Zr2Ti5N7 (R-3m)

The starting structure is that of TiN (Fm-3m), with 2/7 of the Ti replaced by Zr in one ordered arrangement.

Structure relaxed by r2SCAN in our DFT code. Relaxed separately: the machine-learned potential MACE-MPA-0 and the hybrid HSE06 (our DFT code).

Computing times, on virtual CPUs of a shared AMD EPYC server
Method | k-points | One run
r2SCAN (our DFT code) | 11×11×11 | 89 s on 2 CPUs
r2SCAN (VASP) | 11×11×11 | not given
OFR2 (VASP) | 11×11×11 | not given
r2SCAN+SOC (our DFT code) | 11×11×11 | 4.1 min on 4 CPUs
HSE06 (our DFT code) | 10×10×10 | 2.4 min on 16 CPUs
MACE-MPA-0 | n/a | under 1 s on 1 CPU
One run is the wall time to compute the 14-atom cell from scratch, at fixed geometry with those k-points, plus any analysis of its bands, orbitals and charges, which differs between methods.

HSE06 tends to make a metal's bands too wide and its moments too large, so a GGA is often nearer to measurement. The density of states is a broadened average over interpolated bands, and can be 20% or more from the value at the Fermi level itself.

The crystal is trigonal (R-3m). Its primitive cell in POSCAR format:
Zr2Ti5N7
1.0
1.5344 2.6576 0
-1.5344 2.6576 0
0 -1.7717 17.5398
N Ti Zr
7 5 2
Direct
0.5 0.5 0.5
0.7879 0.7879 0.3636
0.0683 0.0683 0.2049
0.3562 0.3562 0.0685
0.6438 0.6438 0.9315
0.9317 0.9317 0.7951
0.2121 0.2121 0.6364
0.8562 0.8562 0.5686
0.1438 0.1438 0.4314
0.7124 0.7124 0.1372
0 0 0
0.2876 0.2876 0.8628
0.4281 0.4281 0.2844
0.5719 0.5719 0.7156

Formation energy (eV/atom): r2SCAN gives −1.903, MACE-MPA-0 gives −1.734, HSE06 gives −1.796
Bulk modulus (GPa): MACE-MPA-0 gives 254
Density of states within 0.4 eV of E_F (states/eV per atom): r2SCAN gives 0.39, HSE06 gives 0.32

At 0 K, PBEsol in our DFT code finds no imaginary vibration at the zone centre.